Relaxed structures: GeSi5C5Sn

In GeSi5C5Sn, one Si atom in 10 (next to 4 C) was replaced by Al or P. All runs used one cell of 24 atoms, in which the atoms and the lattice relaxed.

GeSi5C5Sn (P2), relaxed in BEEF-vdW (VASP):
{"group": "P2", "cell": {"a": 4.712, "b": 4.705, "c": 7.371, "beta": 108.29}, "sites": [["C", "1d", 0.5, 0.492, 0.5], ["C", "2e", 0.1873, 0.5241, 0.8337], ["C", "2e", 0.3618, 0.9768, 0.1743], ["Ge", "1b", 0, 0.0077, 0.5], ["Si", "1c", 0.5, 0.7597, 0], ["Si", "2e", 0.1891, 0.7235, 0.3218], ["Si", "2e", 0.3657, 0.2782, 0.6832], ["Sn", "1a", 0, 0.2352, 0]]}

Al substituting for Si (next to 4 C) in GeSi5C5Sn (P2), 1 in 10, relaxed in r2SCAN (VASP):
24
Lattice="4.6572 4.6592 0.0116 4.6572 -4.6592 0.0116 -2.3457 0 -7.101" pbc="T T T"
Sn 2.324 1.095 -7.078
C 1.055 -2.222 -5.92
C -1.065 -0.1 -5.864
C 3.559 -0.055 -5.778
C 1.12 2.393 -5.829
Si -0.108 1.293 -4.851
Si 2.443 -1.277 -4.842
Si 4.52 1.3 -4.832
Si 2.452 3.36 -4.801
C 3.468 -2.356 -3.568
Ge 1.156 0.001 -3.545
Ge 5.813 0.039 -3.533
C 3.501 2.303 -3.51
Si 4.517 -1.299 -2.277
Si 2.419 1.293 -2.239
Si 7.106 1.3 -2.234
Si 4.525 3.382 -2.236
C 8.067 -0.055 -1.288
C 5.849 -2.266 -1.248
C 3.376 -0.1 -1.225
C 5.914 2.437 -1.157
Sn 4.645 -3.565 0.001
Si 2.329 -1.119 0.006
Al 6.986 -1.124 0.017

Al substituting for Si (next to 4 C) in GeSi5C5Sn (P2), 1 in 10, relaxed in PBEsol (GPAW):
24
Lattice="4.6567 4.6588 0.012 4.6567 -4.6588 0.012 -2.3461 0 -7.1094" pbc="T T T"
Sn 2.322 1.089 -7.087
C 1.059 -2.222 -5.935
C -1.065 -0.097 -5.87
C 3.556 -0.052 -5.785
C 1.126 2.392 -5.841
Si 2.446 -1.287 -4.857
Si -0.116 1.3 -4.865
Si 4.515 1.309 -4.849
Si 2.462 3.352 -4.812
C 3.463 -2.354 -3.574
Ge 1.155 0.001 -3.549
Ge 5.812 0.038 -3.537
C 3.504 2.304 -3.512
Si 4.505 -1.307 -2.273
Si 2.427 1.3 -2.232
Si 7.109 1.309 -2.225
Si 4.521 3.372 -2.228
C 8.069 -0.052 -1.288
C 5.841 -2.267 -1.244
C 3.376 -0.097 -1.227
C 5.909 2.437 -1.151
Sn 4.645 -3.57 0.002
Si 2.328 -1.117 0.006
Al 6.985 -1.123 0.018

Al substituting for Si (next to 4 C) in GeSi5C5Sn (P2), 1 in 10, relaxed in BEEF-vdW (VASP):
24
Lattice="4.6868 4.6885 0.0115 4.6868 -4.6885 0.0115 -2.3604 0 -7.1438" pbc="T T T"
Sn 2.339 1.101 -7.121
C 1.057 -2.232 -5.955
C -1.068 -0.105 -5.898
C 1.124 2.412 -5.862
C 3.586 -0.059 -5.809
Si 2.461 -1.286 -4.871
Si -0.11 1.303 -4.881
Si 4.546 1.312 -4.863
Si 2.472 3.378 -4.831
C 3.49 -2.373 -3.591
Ge 1.163 0.002 -3.566
Ge 5.85 0.039 -3.555
C 3.524 2.316 -3.53
Si 4.542 -1.31 -2.29
Si 2.437 1.303 -2.251
Si 4.552 3.402 -2.25
Si 7.154 1.312 -2.246
C 5.889 -2.276 -1.259
C 8.114 -0.059 -1.3
C 3.394 -0.105 -1.235
C 5.956 2.457 -1.166
Sn 4.674 -3.587 0
Si 2.343 -1.125 0.006
Al 7.03 -1.13 0.017

P substituting for Si (next to 4 C) in GeSi5C5Sn (P2), 1 in 10, relaxed in r2SCAN (VASP):
24
Lattice="4.6895 4.6806 0.0182 4.6895 -4.6806 0.0182 -2.3724 0 -6.8927" pbc="T T T"
Sn 2.313 -3.555 -6.865
C 1.003 2.475 -5.766
C 1.053 -2.222 -5.723
C 3.635 -0.152 -5.719
C -1.089 -0.101 -5.697
Si 2.465 -1.322 -4.659
Si -0.17 1.316 -4.716
Si 4.568 1.311 -4.703
Si 2.474 3.39 -4.677
C 3.502 2.29 -3.453
C 3.504 -2.391 -3.403
Ge 5.848 0.028 -3.419
Ge 1.159 0.069 -3.437
Si 4.533 -1.291 -2.179
Si 2.487 1.316 -2.159
Si 4.542 3.358 -2.198
Si 7.128 1.311 -2.135
C 3.406 -0.101 -1.177
C 6.003 -2.206 -1.091
C 8.061 -0.152 -1.119
C 5.954 2.458 -1.134
Si 2.345 -1.127 0.009
P 7.034 -1.146 0.027
Sn 4.694 1.126 0.009

P substituting for Si (next to 4 C) in GeSi5C5Sn (P2), 1 in 10, relaxed in PBEsol (GPAW):
24
Lattice="4.6946 4.6847 0.0175 4.6946 -4.6847 0.0175 -2.3741 0 -6.8864" pbc="T T T"
Sn 2.316 -3.564 -6.862
C 1.011 2.479 -5.766
C 1.062 -2.224 -5.724
C 3.642 -0.15 -5.713
C -1.09 -0.097 -5.691
Si 2.475 -1.329 -4.658
Si -0.173 1.323 -4.721
Si 4.568 1.315 -4.71
Si 2.478 3.385 -4.68
C 3.505 2.29 -3.454
C 3.51 -2.394 -3.398
Ge 5.855 0.029 -3.417
Ge 1.16 0.07 -3.434
Si 4.537 -1.299 -2.171
Si 4.54 3.356 -2.193
Si 2.493 1.323 -2.148
Si 7.141 1.315 -2.124
C 3.41 -0.097 -1.177
C 6.004 -2.206 -1.085
C 8.068 -0.15 -1.121
C 5.953 2.46 -1.128
Si 2.347 -1.125 0.009
P 7.042 -1.144 0.026
Sn 4.699 1.12 0.01

P substituting for Si (next to 4 C) in GeSi5C5Sn (P2), 1 in 10, relaxed in BEEF-vdW (VASP):
24
Lattice="4.7183 4.7083 0.0188 4.7183 -4.7083 0.0188 -2.3878 0 -6.9338" pbc="T T T"
Sn 2.325 -3.574 -6.905
C 1.053 -2.231 -5.755
C 1.005 2.492 -5.796
C 3.659 -0.157 -5.749
C -1.093 -0.105 -5.729
Si 2.482 -1.332 -4.688
Si -0.176 1.326 -4.747
Si 4.593 1.321 -4.733
Si 2.492 3.407 -4.705
Ge 1.165 0.071 -3.457
C 3.524 2.301 -3.473
C 3.524 -2.407 -3.423
Ge 5.884 0.029 -3.439
Si 4.557 -1.301 -2.191
Si 2.506 1.326 -2.168
Si 4.567 3.376 -2.208
Si 7.174 1.321 -2.144
C 3.423 -0.105 -1.186
C 6.043 -2.217 -1.1
C 8.108 -0.157 -1.128
C 5.996 2.478 -1.142
P 7.077 -1.154 0.028
Si 2.359 -1.133 0.009
Sn 4.723 1.134 0.009
